Cs3MgFe2F9 (P63/mmc)

The starting structure is that of RbMgF3 (P63/mmc), with the Mg on one of its sites replaced by Fe, and Rb replaced by Cs.

Method
VASP relaxed the atoms and the lattice in PBE+U, with PBE PAW potentials (F, Mg, Fe_pv, Cs_sv), a 520 eV cutoff, Gaussian smearing of 0.05 eV, U = 5.3 eV on Fe d and 4×4×2 k-points along the computed cell's own vectors. r2SCAN was run once at that geometry, with no U, from the same starting spins. The spins are collinear and spin–orbit coupling is left out, so no moment has an orbital part. An atom's moment is the part within a sphere round it, so the atoms' moments needn't add up to the cell's. In a test, such moments on V to Ni lay typically 0.2 to 0.4 μB from measured ordered moments. In a test, a search of spin orders like the one below ended with antiparallel spins for three in four known antiferromagnets, and with parallel ones for seven in eight ferromagnets.

Computing times, on virtual CPUs of a shared Intel Xeon server
Method | k-points | Work | Runs | Total CPU time
PBE+U (VASP) | 4×4×2 | 1 cell of 30 atoms, relaxed | 6 | 5.6 h
r2SCAN (VASP) | 4×4×2 | 1 cell of 30 atoms, fixed geometry | 1 | 2.4 h
A total includes any relaxation, mostly from another method's geometry, and further runs for band edges, spin states, other properties or references, whose cells and meshes can differ.

The PBE+U formation energy is against the pure elements, each relaxed by the same method but with no U on Fe. It includes the fitted corrections of Wang et al. (2021) that the Materials Project uses: −0.462 eV for each F and −2.256 eV for each Fe. In a test on known compounds, such values lay typically 0.05 eV per atom from measured enthalpies, and over 0.18 in one case of ten. It doesn't show whether the crystal is stable against other compounds.

Structure
The crystal is hexagonal (P63/mmc). Its 30-atom cell in POSCAR format:
Cs3MgFe2F9
1.0
6.2174 0 0
-3.1087 5.3844 0
0 0 14.8333
F Mg Fe Cs
18 2 4 6
Direct
0.0433 0.5216 0.75
0.5216 0.0433 0.25
0.5216 0.4784 0.25
0.4784 0.5216 0.75
0.4784 0.9567 0.75
0.9567 0.4784 0.25
0.677 0.8385 0.578
0.8385 0.677 0.078
0.8385 0.1615 0.078
0.1615 0.8385 0.578
0.1615 0.323 0.578
0.323 0.1615 0.422
0.8385 0.677 0.422
0.323 0.1615 0.078
0.8385 0.1615 0.422
0.1615 0.8385 0.922
0.677 0.8385 0.922
0.1615 0.323 0.922
0 0 0.5
0 0 0
0.6667 0.3333 0.3484
0.3333 0.6667 0.8484
0.3333 0.6667 0.6516
0.6667 0.3333 0.1516
0 0 0.75
0 0 0.25
0.6667 0.3333 0.5956
0.3333 0.6667 0.0956
0.3333 0.6667 0.4044
0.6667 0.3333 0.9044

Spin moments in μB, in the same order of atoms:
PBE+U: 0.00 0.00 0.00 0.00 0.00 0.00 −0.02 −0.02 −0.02 −0.02 −0.02 0.02 0.02 −0.02 0.02 0.02 0.02 0.02 0.00 0.00 3.78 3.78 −3.78 −3.78 0.00 0.00 0.00 0.00 0.00 0.00
r2SCAN: 0.00 0.00 0.00 0.00 0.00 0.00 −0.03 −0.03 −0.03 −0.03 −0.03 0.03 0.03 −0.03 0.03 0.03 0.03 0.03 0.00 0.00 3.70 3.70 −3.70 −3.70 0.00 0.00 0.00 0.00 0.00 0.00

Results
Net spin moment of the 30-atom cell: PBE+U gives 0.00 μB, r2SCAN gives 0.00 μB
Formation energy: PBE+U gives −3.003 eV/atom
Volume: PBE+U gives 16.55 Å³ per atom

In PBE+U the state given has antiparallel spins that cancel, and a gap at the computed k-points. Its spins started with sizes of 5 μB on Fe. The crystal was first relaxed from a start with parallel spins, and two other patterns of signs were then tried at that geometry. The lower lay 1 meV per atom of Fe below the first state, so it was relaxed in its turn and is the one given. The first had parallel spins, with a net moment of 16.00 μB for this cell. So small a difference leaves the true order open. The relaxation kept the symmetry of the atoms and their starting spins. Any distortions of under 0.02 Å were then averaged out.